Relaxed structures: BaScIr6Si4

In BaScIr6Si4, every Sc atom was replaced by Ti, Nb, Hf or Ta. Each began in the structure of BaScIr6Si4, and the atoms and the lattice relaxed within its symmetry.

BaTiIr6Si4 (P6/mmm), spin-polarized, unstable to distortion according to a learned potential, relaxed in PBEsol (VASP):
{"group": "P6/mmm", "cell": {"a": 5.561, "c": 7.299}, "sites": [["Ba", "1b", 0, 0, 0.5], ["Ir", "6i", 0, 0.5, 0.2418], ["Si", "2c", "1/3", "2/3", 0], ["Si", "2d", "1/3", "2/3", 0.5], ["Ti", "1a", 0, 0, 0]]}
